Crystal record: Pb2CdSnS4 (Imm2)

Pb2CdSnS4 was derived from Pb2CdSnS4 (P4mm; itself made from PbS by substitution) by rearranging the Sn and Pb atoms into a pattern of space group Imm2.

VASP relaxed the cell in r2SCAN, with PBE PAW potentials (S, Cd, Sn_d, Pb_d), a 450 eV cutoff, Gaussian smearing of 0.1 eV. A copy was also relaxed with PBEsol (VASP).

Computing times, on virtual CPUs of a shared AMD EPYC server
Method | k-points | One run
r2SCAN (VASP) | 6×6×6 | not given
r2SCAN (GPAW) | 6×6×6 | 1.7 h on 8 CPUs
PBEsol (VASP) | 6×6×6 | not given
One run is the wall time to compute the 16-atom cell from scratch, at fixed geometry with those k-points, plus any analysis of its bands, orbitals and charges, which differs between methods.

A machine-learned potential finds that this structure, once disturbed, distorts and gains at least 14 meV per atom. The formation energy's elemental references include the S8 molecule. The density of states is a broadened average over interpolated bands, and can be 20% or more from the value at the Fermi level itself.

Formation energy (eV/atom): r2SCAN gives −0.583, PBEsol gives −0.492
Volume per atom (Å³): r2SCAN gives 24.75, PBEsol gives 23.84
Density of states within 0.4 eV of E_F (states/eV per atom): r2SCAN gives 0.04, PBEsol gives 0.07

It has no band gap in r2SCAN.

At 0 K, the machine-learned potential PET-MAD-S 1.6 finds it unstable, with imaginary vibration at the zone centre (down to 145i cm⁻¹). In r2SCAN another ordering, of space group P4mm, lies 7 meV/atom lower.

The crystal is orthorhombic (Imm2). Its primitive cell in POSCAR format:
Pb2CdSnS4
1.0
4.1361 -4.1361 0
4.1364 4.1364 0
-4.1363 -0.0001 11.5722
S Cd Sn Pb
8 2 2 4
Direct
0.1361 0.1361 0.2722
0.6355 0.6355 0.2709
0.2531 0.7531 0.5061
0.7502 0.2502 0.5005
0.3667 0.3667 0.7334
0.8701 0.8701 0.7402
0.0001 0.5001 0.0002
0.4968 0.9968 0.9936
0.25 0.25 0.4999
0.7504 0.7504 0.5008
0.3691 0.8691 0.7382
0.9952 0.9952 0.9904
0.8709 0.3709 0.7418
0.4985 0.4985 0.9969
0.1295 0.6295 0.2589
0.628 0.128 0.2559